Relaxed structures from a DFT study of interstitial B in InAs (F-43m)

They can include metastable forms and reference structures, such as a clean host or a free molecule. Learned potentials proposed many of the starting structures, and made any amorphous part.

A periodic cell (As27BIn27, charge -2, atomic moments summing to 0.6 μB), relaxed in HSE06:
55
Lattice="9.1235 0 -9.1235 0 9.1235 -9.1235 9.1235 9.1235 0" pbc="T T T"
In 9.322 9.517 -18.035
As 13.63 13.674 -16.865
As 16.806 16.862 -16.767
B 10.685 10.826 -16.682
As 11.176 12.749 -16.188
In 11.954 9.38 -15.419
In 15.121 12.2 -15.271
In 9.104 6.146 -15.204
In 8.836 11.739 -15.228
In 15.198 18.205 -15.178
In 12.271 15.27 -15.091
As 10.668 7.682 -13.741
As 13.622 10.658 -13.749
As 10.497 13.673 -13.738
As 16.694 13.689 -13.745
As 13.798 16.675 -13.566
As 7.503 10.453 -13.437
In 12.096 12.2 -12.252
In 15.17 9.208 -12.193
In 18.214 12.185 -12.214
In 12.188 18.204 -12.162
In 6.231 6.067 -12.015
In 9.126 8.923 -12
As 10.784 4.442 -10.763
As 13.688 7.63 -10.677
As 4.817 10.449 -10.745
As 10.639 10.636 -10.655
As 13.619 13.692 -10.681
As 16.724 10.675 -10.639
As 7.641 13.735 -10.607
As 10.595 16.864 -10.557
As 7.897 7.267 -10.354
In 3.039 11.731 -9.393
In 15.148 12.19 -9.158
In 3.039 6.146 -9.142
In 15.261 6.168 -9.119
In 6.253 8.919 -9.119
In 12.155 9.115 -9.131
In 9.137 12.153 -9.109
In 9.559 5.505 -8.696
As 4.506 7.683 -7.581
As 7.593 10.635 -7.605
As 13.682 10.614 -7.593
As 10.64 13.719 -7.605
As 7.479 4.461 -7.477
As 10.704 7.585 -7.541
In 6.012 6.138 -6.087
In 9.116 9.115 -6.089
In 12.146 12.154 -6.098
As 4.546 4.561 -4.577
As 7.565 7.635 -4.555
As 10.654 10.612 -4.56
In 3.033 6.133 -3.107
In 6.106 3.123 -3.02
In 9.122 6.173 -2.986
